Relaxed structures: Ca2Ta2O7

A uniaxial stress strained Ca2Ta2O7 along [111]. Positive strain is tensile. The atoms and the rest of the lattice relaxed, so that the only stress is the imposed one.

Ca2Ta2O7 (Fd-3m), relaxed in WC (Quantum ESPRESSO):
{"group": "Fd-3m", "origin": 2, "cell": {"a": 10.428}, "sites": [["Ca", "16d", 0, 0, 0.5], ["O", "8b", 0.125, 0.125, 0.625], ["O", "48f", 0.0681, 0.375, 0.375], ["Ta", "16c", 0, 0, 0]]}

Ca2Ta2O7 (Fd-3m), relaxed in r2SCAN+SOC (our DFT code):
{"group": "Fd-3m", "origin": 2, "cell": {"a": 10.43}, "sites": [["Ca", "16c", 0, 0, 0], ["O", "8a", 0.125, 0.125, 0.125], ["O", "48f", 0.0674, 0.375, 0.875], ["Ta", "16d", 0, 0, 0.5]]}

Ca2Ta2O7 (Fd-3m), relaxed in MS0 (VASP):
{"group": "Fd-3m", "origin": 2, "cell": {"a": 10.458}, "sites": [["Ca", "16d", 0, 0, 0.5], ["O", "8b", 0.125, 0.125, 0.625], ["O", "48f", 0.0668, 0.375, 0.375], ["Ta", "16c", 0, 0, 0]]}

Ca2Ta2O7 (Fd-3m), relaxed in B3LYP+SOC (our DFT code):
{"group": "Fd-3m", "origin": 2, "cell": {"a": 10.507}, "sites": [["Ca", "16c", 0, 0, 0], ["O", "8a", 0.125, 0.125, 0.125], ["O", "48f", 0.0663, 0.375, 0.875], ["Ta", "16d", 0, 0, 0.5]]}

Ca2Ta2O7 (Fd-3m), relaxed in vdW-DF-cx (SIESTA):
{"group": "Fd-3m", "origin": 2, "cell": {"a": 10.426}, "sites": [["Ca", "16d", 0, 0, 0.5], ["O", "8b", 0.125, 0.125, 0.625], ["O", "48f", 0.0684, 0.375, 0.375], ["Ta", "16c", 0, 0, 0]]}

Ca2Ta2O7 (Fd-3m), -1.5% uniaxial strain along [111], relaxed in r2SCAN (our DFT code):
{"group": "R-3m", "cell": {"a": 7.4, "c": 17.798}, "sites": [["Ca", "3a", 0, 0, 0], ["Ca", "9d", 0, 0.5, 0.5], ["O", "6c", 0, 0, 0.1258], ["O", "18h", 0.0759, 0.538, 0.1066], ["O", "18h", 0.0772, 0.5386, 0.3559], ["Ta", "3b", 0, 0, 0.5], ["Ta", "9e", 0, 0.5, 0]]}

Ca2Ta2O7 (Fd-3m), -1.5% uniaxial strain along [111], relaxed in PBEsol (our DFT code):
{"group": "R-3m", "cell": {"a": 7.385, "c": 17.759}, "sites": [["Ca", "3a", 0, 0, 0], ["Ca", "9d", 0, 0.5, 0.5], ["O", "6c", 0, 0, 0.1258], ["O", "18h", 0.0752, 0.5376, 0.1068], ["O", "18h", 0.0767, 0.5384, 0.3561], ["Ta", "3b", 0, 0, 0.5], ["Ta", "9e", 0, 0.5, 0]]}

Ca2Ta2O7 (Fd-3m), -1.5% uniaxial strain along [111], relaxed in r2SCAN+SOC (our DFT code):
{"group": "R-3m", "cell": {"a": 7.399, "c": 17.794}, "sites": [["Ca", "3a", 0, 0, 0], ["Ca", "9d", 0, 0.5, 0.5], ["O", "6c", 0, 0, 0.1258], ["O", "18h", 0.0759, 0.538, 0.1066], ["O", "18h", 0.0773, 0.5386, 0.3559], ["Ta", "3b", 0, 0, 0.5], ["Ta", "9e", 0, 0.5, 0]]}

Ca2Ta2O7 (Fd-3m), -1.5% uniaxial strain along [111], relaxed in MS0 (VASP):
{"group": "R-3m", "cell": {"a": 7.419, "c": 17.842}, "sites": [["Ca", "3a", 0, 0, 0], ["Ca", "9d", 0, 0.5, 0.5], ["O", "6c", 0, 0, 0.1258], ["O", "18h", 0.0768, 0.5384, 0.1064], ["O", "18h", 0.078, 0.539, 0.3558], ["Ta", "3b", 0, 0, 0.5], ["Ta", "9e", 0, 0.5, 0]]}

Ca2Ta2O7 (Fd-3m), -1.5% uniaxial strain along [111], relaxed in B3LYP+SOC (our DFT code):
{"group": "R-3m", "cell": {"a": 7.453, "c": 17.925}, "sites": [["Ca", "3a", 0, 0, 0], ["Ca", "9d", 0, 0.5, 0.5], ["O", "6c", 0, 0, 0.1257], ["O", "18h", 0.0775, 0.5388, 0.1061], ["O", "18h", 0.0786, 0.5393, 0.3557], ["Ta", "3b", 0, 0, 0.5], ["Ta", "9e", 0, 0.5, 0]]}

Ca2Ta2O7 (Fd-3m), -1.5% uniaxial strain along [111], relaxed in HSE06 (VASP):
{"group": "R-3m", "cell": {"a": 7.406, "c": 17.812}, "sites": [["Ca", "3a", 0, 0, 0], ["Ca", "9d", 0, 0.5, 0.5], ["O", "6c", 0, 0, 0.1258], ["O", "18h", 0.077, 0.5385, 0.1063], ["O", "18h", 0.0783, 0.5392, 0.3557], ["Ta", "3b", 0, 0, 0.5], ["Ta", "9e", 0, 0.5, 0]]}

Ca2Ta2O7 (Fd-3m), -3% uniaxial strain along [111], relaxed in r2SCAN (our DFT code):
{"group": "R-3m", "cell": {"a": 7.426, "c": 17.527}, "sites": [["Ca", "3a", 0, 0, 0], ["Ca", "9d", 0, 0.5, 0.5], ["O", "6c", 0, 0, 0.1267], ["O", "18h", 0.0748, 0.5374, 0.1075], ["O", "18h", 0.0777, 0.5389, 0.356], ["Ta", "3b", 0, 0, 0.5], ["Ta", "9e", 0, 0.5, 0]]}

Ca2Ta2O7 (Fd-3m), -3% uniaxial strain along [111], relaxed in PBEsol (our DFT code):
{"group": "R-3m", "cell": {"a": 7.41, "c": 17.489}, "sites": [["Ca", "3a", 0, 0, 0], ["Ca", "9d", 0, 0.5, 0.5], ["O", "6c", 0, 0, 0.1266], ["O", "18h", 0.074, 0.537, 0.1077], ["O", "18h", 0.0773, 0.5386, 0.3561], ["Ta", "3b", 0, 0, 0.5], ["Ta", "9e", 0, 0.5, 0]]}

Ca2Ta2O7 (Fd-3m), -3% uniaxial strain along [111], relaxed in r2SCAN+SOC (our DFT code):
{"group": "R-3m", "cell": {"a": 7.424, "c": 17.523}, "sites": [["Ca", "3a", 0, 0, 0], ["Ca", "9d", 0, 0.5, 0.5], ["O", "6c", 0, 0, 0.1267], ["O", "18h", 0.0749, 0.5374, 0.1075], ["O", "18h", 0.0778, 0.5389, 0.356], ["Ta", "3b", 0, 0, 0.5], ["Ta", "9e", 0, 0.5, 0]]}

Ca2Ta2O7 (Fd-3m), -3% uniaxial strain along [111], relaxed in MS0 (VASP):
{"group": "R-3m", "cell": {"a": 7.445, "c": 17.571}, "sites": [["Ca", "3a", 0, 0, 0], ["Ca", "9d", 0, 0.5, 0.5], ["O", "6c", 0, 0, 0.1268], ["O", "18h", 0.0758, 0.5379, 0.1072], ["O", "18h", 0.0785, 0.5392, 0.3558], ["Ta", "3b", 0, 0, 0.5], ["Ta", "9e", 0, 0.5, 0]]}

Ca2Ta2O7 (Fd-3m), -3% uniaxial strain along [111], relaxed in B3LYP+SOC (our DFT code):
{"group": "R-3m", "cell": {"a": 7.479, "c": 17.652}, "sites": [["Ca", "3a", 0, 0, 0], ["Ca", "9d", 0, 0.5, 0.5], ["O", "6c", 0, 0, 0.1266], ["O", "18h", 0.0767, 0.5384, 0.107], ["O", "18h", 0.0791, 0.5396, 0.3558], ["Ta", "3b", 0, 0, 0.5], ["Ta", "9e", 0, 0.5, 0]]}

Ca2Ta2O7 (Fd-3m), -3% uniaxial strain along [111], relaxed in HSE06 (VASP):
{"group": "R-3m", "cell": {"a": 7.432, "c": 17.541}, "sites": [["Ca", "3a", 0, 0, 0], ["Ca", "9d", 0, 0.5, 0.5], ["O", "6c", 0, 0, 0.1267], ["O", "18h", 0.076, 0.538, 0.1072], ["O", "18h", 0.0788, 0.5394, 0.3557], ["Ta", "3b", 0, 0, 0.5], ["Ta", "9e", 0, 0.5, 0]]}

Ca2Ta2O7 (Fd-3m), -4.5% uniaxial strain along [111], relaxed in r2SCAN (our DFT code):
{"group": "R-3m", "cell": {"a": 7.453, "c": 17.256}, "sites": [["Ca", "3a", 0, 0, 0], ["Ca", "9d", 0, 0.5, 0.5], ["O", "6c", 0, 0, 0.1277], ["O", "18h", 0.0736, 0.5368, 0.1085], ["O", "18h", 0.0783, 0.5391, 0.3558], ["Ta", "3b", 0, 0, 0.5], ["Ta", "9e", 0, 0.5, 0]]}

Ca2Ta2O7 (Fd-3m), -4.5% uniaxial strain along [111], relaxed in PBEsol (our DFT code):
{"group": "R-3m", "cell": {"a": 7.437, "c": 17.218}, "sites": [["Ca", "3a", 0, 0, 0], ["Ca", "9d", 0, 0.5, 0.5], ["O", "6c", 0, 0, 0.1276], ["O", "18h", 0.0726, 0.5363, 0.1088], ["O", "18h", 0.0779, 0.5389, 0.3559], ["Ta", "3b", 0, 0, 0.5], ["Ta", "9e", 0, 0.5, 0]]}

Ca2Ta2O7 (Fd-3m), -4.5% uniaxial strain along [111], relaxed in WC (Quantum ESPRESSO):
{"group": "R-3m", "cell": {"a": 7.45, "c": 17.248}, "sites": [["Ca", "3a", 0, 0, 0], ["Ca", "9d", 0, 0.5, 0.5], ["O", "6c", 0, 0, 0.1276], ["O", "18h", 0.0721, 0.536, 0.1089], ["O", "18h", 0.0775, 0.5388, 0.356], ["Ta", "3b", 0, 0, 0.5], ["Ta", "9e", 0, 0.5, 0]]}

Ca2Ta2O7 (Fd-3m), -4.5% uniaxial strain along [111], relaxed in r2SCAN+SOC (our DFT code):
{"group": "R-3m", "cell": {"a": 7.451, "c": 17.252}, "sites": [["Ca", "3a", 0, 0, 0], ["Ca", "9d", 0, 0.5, 0.5], ["O", "6c", 0, 0, 0.1277], ["O", "18h", 0.0736, 0.5368, 0.1085], ["O", "18h", 0.0783, 0.5391, 0.3558], ["Ta", "3b", 0, 0, 0.5], ["Ta", "9e", 0, 0.5, 0]]}

Ca2Ta2O7 (Fd-3m), -4.5% uniaxial strain along [111], relaxed in MS0 (VASP):
{"group": "R-3m", "cell": {"a": 7.473, "c": 17.299}, "sites": [["Ca", "3a", 0, 0, 0], ["Ca", "9d", 0, 0.5, 0.5], ["O", "6c", 0, 0, 0.1278], ["O", "18h", 0.0746, 0.5373, 0.1082], ["O", "18h", 0.079, 0.5395, 0.3558], ["Ta", "3b", 0, 0, 0.5], ["Ta", "9e", 0, 0.5, 0]]}

Ca2Ta2O7 (Fd-3m), -4.5% uniaxial strain along [111], relaxed in B3LYP+SOC (our DFT code):
{"group": "R-3m", "cell": {"a": 7.506, "c": 17.379}, "sites": [["Ca", "3a", 0, 0, 0], ["Ca", "9d", 0, 0.5, 0.5], ["O", "6c", 0, 0, 0.1275], ["O", "18h", 0.0757, 0.5378, 0.1079], ["O", "18h", 0.0796, 0.5398, 0.3558], ["Ta", "3b", 0, 0, 0.5], ["Ta", "9e", 0, 0.5, 0]]}

Ca2Ta2O7 (Fd-3m), -4.5% uniaxial strain along [111], relaxed in HSE06 (VASP):
{"group": "R-3m", "cell": {"a": 7.459, "c": 17.27}, "sites": [["Ca", "3a", 0, 0, 0], ["Ca", "9d", 0, 0.5, 0.5], ["O", "6c", 0, 0, 0.1276], ["O", "18h", 0.0748, 0.5374, 0.1081], ["O", "18h", 0.0793, 0.5397, 0.3557], ["Ta", "3b", 0, 0, 0.5], ["Ta", "9e", 0, 0.5, 0]]}

Ca2Ta2O7 (Fd-3m), -4.5% uniaxial strain along [111], relaxed in vdW-DF-cx (SIESTA):
{"group": "R-3m", "cell": {"a": 7.449, "c": 17.245}, "sites": [["Ca", "3a", 0, 0, 0], ["Ca", "9d", 0, 0.5, 0.5], ["O", "6c", 0, 0, 0.1279], ["O", "18h", 0.0718, 0.5359, 0.109], ["O", "18h", 0.077, 0.5385, 0.3558], ["Ta", "3b", 0, 0, 0.5], ["Ta", "9e", 0, 0.5, 0]]}

Ca2Ta2O7 (Fd-3m), -4.5% uniaxial strain along [111], other dimensions held, relaxed in r2SCAN (our DFT code):
{"group": "R-3m", "cell": {"a": 7.376, "c": 17.256}, "sites": [["Ca", "3a", 0, 0, 0], ["Ca", "9d", 0, 0.5, 0.5], ["O", "6c", 0, 0, 0.1273], ["O", "18h", 0.0719, 0.5359, 0.1086], ["O", "18h", 0.076, 0.538, 0.3561], ["Ta", "3b", 0, 0, 0.5], ["Ta", "9e", 0, 0.5, 0]]}

Ca2Ta2O7 (Fd-3m), -4.5% uniaxial strain along [111], other dimensions held, relaxed in PBEsol (our DFT code):
{"group": "R-3m", "cell": {"a": 7.361, "c": 17.218}, "sites": [["Ca", "3a", 0, 0, 0], ["Ca", "9d", 0, 0.5, 0.5], ["O", "6c", 0, 0, 0.1272], ["O", "18h", 0.0708, 0.5354, 0.1089], ["O", "18h", 0.0753, 0.5377, 0.3563], ["Ta", "3b", 0, 0, 0.5], ["Ta", "9e", 0, 0.5, 0]]}

Ca2Ta2O7 (Fd-3m), -4.5% uniaxial strain along [111], other dimensions held, relaxed in r2SCAN+SOC (our DFT code):
{"group": "R-3m", "cell": {"a": 7.375, "c": 17.252}, "sites": [["Ca", "3a", 0, 0, 0], ["Ca", "9d", 0, 0.5, 0.5], ["O", "6c", 0, 0, 0.1273], ["O", "18h", 0.0719, 0.5359, 0.1086], ["O", "18h", 0.076, 0.538, 0.3561], ["Ta", "3b", 0, 0, 0.5], ["Ta", "9e", 0, 0.5, 0]]}

Ca2Ta2O7 (Fd-3m), -4.5% uniaxial strain along [111], other dimensions held, relaxed in MS0 (VASP):
{"group": "R-3m", "cell": {"a": 7.395, "c": 17.299}, "sites": [["Ca", "3a", 0, 0, 0], ["Ca", "9d", 0, 0.5, 0.5], ["O", "6c", 0, 0, 0.1274], ["O", "18h", 0.0728, 0.5364, 0.1083], ["O", "18h", 0.0767, 0.5383, 0.356], ["Ta", "3b", 0, 0, 0.5], ["Ta", "9e", 0, 0.5, 0]]}

Ca2Ta2O7 (Fd-3m), -4.5% uniaxial strain along [111], other dimensions held, relaxed in B3LYP+SOC (our DFT code):
{"group": "R-3m", "cell": {"a": 7.429, "c": 17.379}, "sites": [["Ca", "3a", 0, 0, 0], ["Ca", "9d", 0, 0.5, 0.5], ["O", "6c", 0, 0, 0.1271], ["O", "18h", 0.0739, 0.5369, 0.108], ["O", "18h", 0.0774, 0.5387, 0.356], ["Ta", "3b", 0, 0, 0.5], ["Ta", "9e", 0, 0.5, 0]]}

Ca2Ta2O7 (Fd-3m), -4.5% uniaxial strain along [111], other dimensions held, relaxed in HSE06 (VASP):
{"group": "R-3m", "cell": {"a": 7.383, "c": 17.27}, "sites": [["Ca", "3a", 0, 0, 0], ["Ca", "9d", 0, 0.5, 0.5], ["O", "6c", 0, 0, 0.1272], ["O", "18h", 0.0731, 0.5365, 0.1083], ["O", "18h", 0.0771, 0.5385, 0.3559], ["Ta", "3b", 0, 0, 0.5], ["Ta", "9e", 0, 0.5, 0]]}
